Relaxed structures: TaAlB

Films of TaAlB with (001) faces were cut to different thicknesses. Each has the bulk's composition, and bare surfaces. Indices refer to the conventional cell of the ordered crystal (Cmcm). The in-plane lattice was held at the bulk's, and all atoms relaxed.

TaAlB (Cmcm), relaxed in r2SCAN:
{"group": "Cmcm", "cell": {"a": 3.313, "b": 14.567, "c": 3.093}, "sites": [["Al", "4c", 0, 0.299, 0.75], ["B", "4c", 0, 0.4687, 0.75], ["Ta", "4c", 0, 0.089, 0.75]]}

TaAlB (Cmcm), relaxed in PBEsol:
{"group": "Cmcm", "cell": {"a": 3.298, "b": 14.553, "c": 3.09}, "sites": [["Al", "4c", 0, 0.2996, 0.75], ["B", "4c", 0, 0.4687, 0.75], ["Ta", "4c", 0, 0.0886, 0.75]]}

The (001) surface of TaAlB (Cmcm), 4.6 Å film, relaxed in r2SCAN:
9
Lattice="7.4695 -0.0053 0 -0.7325 3.2312 0 0 0 16.0896" pbc="T T F"
Al 4.209 0.954 6.502
B 6.758 1.532 6.539
Ta 1.165 0.264 6.57
B 0.147 1.732 8.045
Al 2.436 2.251 8.045
Ta 5.536 2.954 8.045
Ta 1.165 0.264 9.52
Al 4.209 0.954 9.588
B 6.758 1.532 9.551

The (001) surface of TaAlB (Cmcm), 4.6 Å film, relaxed in PBEsol:
9
Lattice="7.4609 0.0005 0 -0.7292 3.2164 0 0 0 16.0896" pbc="T T F"
Al 4.222 0.957 6.483
B 6.739 1.528 6.549
Ta 1.163 0.264 6.577
B 0.139 1.722 8.045
Al 2.439 2.244 8.045
Ta 5.529 2.944 8.045
Ta 1.163 0.264 9.513
B 6.739 1.528 9.541
Al 4.222 0.957 9.607

The (001) surface of TaAlB (Cmcm), 6.2 Å film, relaxed in r2SCAN:
12
Lattice="7.4695 -0.0053 0 -0.7325 3.2312 0 0 0 17.6344" pbc="T T F"
Al 4.178 0.947 6.475
B 6.806 1.543 6.537
Ta 1.188 0.269 6.578
Al 2.454 2.255 8.013
Ta 5.511 2.948 7.97
B 0.127 1.727 8.103
B 6.61 1.498 9.532
Al 4.283 0.971 9.622
Ta 1.226 0.278 9.664
B -0.069 1.683 11.097
Ta 5.549 2.956 11.056
Al 2.559 2.279 11.16

The (001) surface of TaAlB (Cmcm), 6.2 Å film, relaxed in PBEsol:
12
Lattice="7.4609 0.0005 0 -0.7292 3.2164 0 0 0 17.6344" pbc="T T F"
Al 4.191 0.95 6.458
B 6.778 1.537 6.55
Ta 1.18 0.268 6.578
Al 2.456 2.248 8.004
Ta 5.504 2.939 7.982
B 0.122 1.719 8.098
B 6.61 1.498 9.537
Al 4.276 0.969 9.631
Ta 1.227 0.278 9.653
B -0.046 1.68 11.085
Ta 5.552 2.949 11.057
Al 2.54 2.267 11.177

The (001) surface of TaAlB (Cmcm), 7.7 Å film, relaxed in r2SCAN:
15
Lattice="7.4695 -0.0053 0 -0.7325 3.2312 0 0 0 19.1792" pbc="T T F"
Al 4.199 0.952 6.438
B 6.782 1.538 6.543
Ta 1.167 0.265 6.563
Al 2.472 2.259 7.971
Ta 5.503 2.946 7.969
B 0.099 1.721 8.094
Ta 1.262 0.286 9.59
Al 4.261 0.966 9.59
B 6.624 1.502 9.59
B 0.099 1.721 11.086
Al 2.472 2.259 11.208
Ta 5.503 2.946 11.21
Ta 1.167 0.265 12.617
B 6.782 1.538 12.636
Al 4.199 0.952 12.742

The (001) surface of TaAlB (Cmcm), 7.7 Å film, relaxed in PBEsol:
15
Lattice="7.4609 0.0005 0 -0.7292 3.2164 0 0 0 19.1792" pbc="T T F"
Al 4.212 0.955 6.42
Ta 1.162 0.263 6.567
B 6.763 1.533 6.555
Al 2.471 2.251 7.967
Ta 5.5 2.938 7.978
B 0.099 1.713 8.094
Ta 1.26 0.286 9.59
Al 4.261 0.966 9.59
B 6.617 1.5 9.59
B 0.099 1.713 11.085
Al 2.471 2.251 11.213
Ta 5.5 2.938 11.202
Ta 1.162 0.263 12.612
B 6.763 1.533 12.624
Al 4.212 0.955 12.759
